Relaxed structures: Ti4C3S

The amount of F in Ti4C3S was varied, by putting it in place of one C atom (site 2 of 2) in cells of 48 and 16 atoms. In each cell the atoms and the lattice relaxed.

Ti4C3S (P63/mmc), relaxed in r2SCAN+rVV10:
{"group": "P6_3/mmc", "cell": {"a": 3.135, "c": 21.109}, "sites": [["C", "2a", 0, 0, 0], ["C", "4f", "1/3", "2/3", 0.6181], ["S", "2c", "1/3", "2/3", 0.25], ["Ti", "4e", 0, 0, 0.1681], ["Ti", "4f", "1/3", "2/3", 0.0561]]}

F substituting for C (site 2 of 2) in Ti4C3S (P63/mmc), 5.56% F, relaxed in r2SCAN:
{"group": "P31m", "cell": {"a": 5.445, "c": 21.262}, "sites": [["C", "1a", 0, 0, 0.8823], ["C", "2b", "1/3", "2/3", 0.6159], ["C", "2b", "1/3", "2/3", 0.8827], ["C", "3c", 0, 0.3334, 0.118], ["C", "3c", 0, 0.335, 0.381], ["C", "3c", 0, 0.6667, 0.0004], ["C", "3c", 0, 0.6707, 0.5001], ["F", "1a", 0, 0, 0.6251], ["S", "1a", 0, 0, 0.2492], ["S", "2b", "1/3", "2/3", 0.2489], ["S", "3c", 0, 0.3285, 0.7503], ["Ti", "1a", 0, 0, 0.0561], ["Ti", "1a", 0, 0, 0.4436], ["Ti", "2b", "1/3", "2/3", 0.0562], ["Ti", "2b", "1/3", "2/3", 0.4392], ["Ti", "3c", 0, 0.334, 0.9449], ["Ti", "3c", 0, 0.3654, 0.553], ["Ti", "3c", 0, 0.6379, 0.6737], ["Ti", "3c", 0, 0.6658, 0.8338], ["Ti", "3c", 0, 0.6665, 0.1674], ["Ti", "3c", 0, 0.6693, 0.3301]]}

F substituting for C (site 2 of 2) in Ti4C3S (P63/mmc), 5.56% F, relaxed in PBEsol:
{"group": "P31m", "cell": {"a": 5.392, "c": 21.09}, "sites": [["C", "1a", 0, 0, 0.883], ["C", "2b", "1/3", "2/3", 0.6159], ["C", "2b", "1/3", "2/3", 0.8834], ["C", "3c", 0, 0.3334, 0.1174], ["C", "3c", 0, 0.3348, 0.3814], ["C", "3c", 0, 0.6667, 0.0004], ["C", "3c", 0, 0.6705, 0.4999], ["F", "1a", 0, 0, 0.6227], ["S", "1a", 0, 0, 0.2492], ["S", "2b", "1/3", "2/3", 0.2489], ["S", "3c", 0, 0.3285, 0.7507], ["Ti", "1a", 0, 0, 0.0563], ["Ti", "1a", 0, 0, 0.4429], ["Ti", "2b", "1/3", "2/3", 0.0565], ["Ti", "2b", "1/3", "2/3", 0.4395], ["Ti", "3c", 0, 0.3339, 0.9447], ["Ti", "3c", 0, 0.3621, 0.5532], ["Ti", "3c", 0, 0.6402, 0.6738], ["Ti", "3c", 0, 0.6657, 0.8334], ["Ti", "3c", 0, 0.6666, 0.1678], ["Ti", "3c", 0, 0.6686, 0.3299]]}

F substituting for C (site 2 of 2) in Ti4C3S (P63/mmc), 5.56% F, relaxed in r2SCAN+rVV10:
{"group": "P31m", "cell": {"a": 5.434, "c": 21.218}, "sites": [["C", "1a", 0, 0, 0.8823], ["C", "2b", "1/3", "2/3", 0.6159], ["C", "2b", "1/3", "2/3", 0.8827], ["C", "3c", 0, 0.3334, 0.1179], ["C", "3c", 0, 0.335, 0.3811], ["C", "3c", 0, 0.6667, 0.0004], ["C", "3c", 0, 0.6706, 0.5001], ["F", "1a", 0, 0, 0.6245], ["S", "1a", 0, 0, 0.2492], ["S", "2b", "1/3", "2/3", 0.249], ["S", "3c", 0, 0.3285, 0.7503], ["Ti", "1a", 0, 0, 0.0561], ["Ti", "1a", 0, 0, 0.4435], ["Ti", "2b", "1/3", "2/3", 0.0563], ["Ti", "2b", "1/3", "2/3", 0.4393], ["Ti", "3c", 0, 0.334, 0.9448], ["Ti", "3c", 0, 0.3645, 0.5531], ["Ti", "3c", 0, 0.6387, 0.6737], ["Ti", "3c", 0, 0.6658, 0.8336], ["Ti", "3c", 0, 0.6666, 0.1676], ["Ti", "3c", 0, 0.6692, 0.3301]]}

F substituting for C (site 2 of 2) in Ti4C3S (P63/mmc), 5.56% F, relaxed in HSE06:
{"group": "P31m", "cell": {"a": 5.405, "c": 21.182}, "sites": [["C", "1a", 0, 0, 0.8826], ["C", "2b", "1/3", "2/3", 0.6153], ["C", "2b", "1/3", "2/3", 0.883], ["C", "3c", 0, 0.3334, 0.1178], ["C", "3c", 0, 0.3349, 0.3811], ["C", "3c", 0, 0.6666, 0.0004], ["C", "3c", 0, 0.6708, 0.4999], ["F", "1a", 0, 0, 0.6255], ["S", "1a", 0, 0, 0.249], ["S", "2b", "1/3", "2/3", 0.2487], ["S", "3c", 0, 0.3279, 0.7508], ["Ti", "1a", 0, 0, 0.0561], ["Ti", "1a", 0, 0, 0.4432], ["Ti", "2b", "1/3", "2/3", 0.0562], ["Ti", "2b", "1/3", "2/3", 0.4388], ["Ti", "3c", 0, 0.334, 0.945], ["Ti", "3c", 0, 0.3666, 0.5529], ["Ti", "3c", 0, 0.637, 0.6741], ["Ti", "3c", 0, 0.6657, 0.8339], ["Ti", "3c", 0, 0.6663, 0.1674], ["Ti", "3c", 0, 0.669, 0.3299]]}

F substituting for C (site 2 of 2) in Ti4C3S (P63/mmc), 16.7% F, relaxed in r2SCAN:
16
Lattice="3.1262 0 0 -1.5631 2.7074 0 0 0 22.2304" pbc="T T T"
C 1.454 2.655 0.163
Ti -0.109 1.752 1.357
C 1.454 0.85 2.669
Ti 1.454 2.655 3.73
S -0.109 1.752 5.469
Ti 1.454 2.655 7.198
C 1.454 0.85 8.273
Ti -0.109 1.752 9.531
C 1.454 2.655 10.818
Ti 1.454 0.85 11.878
F 1.454 2.655 13.414
Ti 1.454 2.655 15.461
S 1.454 0.85 17.047
Ti 1.454 2.655 18.836
C -0.109 1.752 19.883
Ti 1.454 0.85 21.21

F substituting for C (site 2 of 2) in Ti4C3S (P63/mmc), 16.7% F, relaxed in PBEsol:
16
Lattice="3.0971 0 0 -1.5486 2.6822 0 0 0 22.0566" pbc="T T T"
C 1.44 2.63 0.163
Ti -0.108 1.736 1.351
C 1.44 0.842 2.637
Ti 1.44 2.63 3.708
S -0.108 1.736 5.424
Ti 1.44 2.63 7.133
C 1.44 0.842 8.213
Ti -0.108 1.736 9.452
C 1.44 2.63 10.727
Ti 1.44 0.842 11.787
F 1.44 2.63 13.308
Ti 1.44 2.63 15.345
S 1.44 0.842 16.916
Ti 1.44 2.63 18.684
C -0.108 1.736 19.743
Ti 1.44 0.842 21.042

F substituting for C (site 2 of 2) in Ti4C3S (P63/mmc), 16.7% F, relaxed in r2SCAN+rVV10:
16
Lattice="3.119 0 0 -1.5595 2.7011 0 0 0 22.182" pbc="T T T"
C 1.45 2.648 0.161
Ti -0.109 1.748 1.354
C 1.45 0.848 2.662
Ti 1.45 2.648 3.725
S -0.109 1.748 5.459
Ti 1.45 2.648 7.183
C 1.45 0.848 8.259
Ti -0.109 1.748 9.515
C 1.45 2.648 10.797
Ti 1.45 0.848 11.863
F 1.45 2.648 13.377
Ti 1.45 2.648 15.42
S 1.45 0.848 17.008
Ti 1.45 2.648 18.789
C -0.109 1.748 19.839
Ti 1.45 0.848 21.161

F substituting for C (site 2 of 2) in Ti4C3S (P63/mmc), 16.7% F, relaxed in HSE06:
16
Lattice="3.1048 0 0 -1.5524 2.6888 0 0 0 22.1513" pbc="T T T"
C 1.444 2.636 0.165
Ti -0.109 1.74 1.353
C 1.444 0.844 2.656
Ti 1.444 2.636 3.714
S -0.109 1.74 5.447
Ti 1.444 2.636 7.168
C 1.444 0.844 8.238
Ti -0.109 1.74 9.487
C 1.444 2.636 10.77
Ti 1.444 0.844 11.82
F 1.444 2.636 13.37
Ti 1.444 2.636 15.409
S 1.444 0.844 17.006
Ti 1.444 2.636 18.776
C -0.109 1.74 19.821
Ti 1.444 0.844 21.142
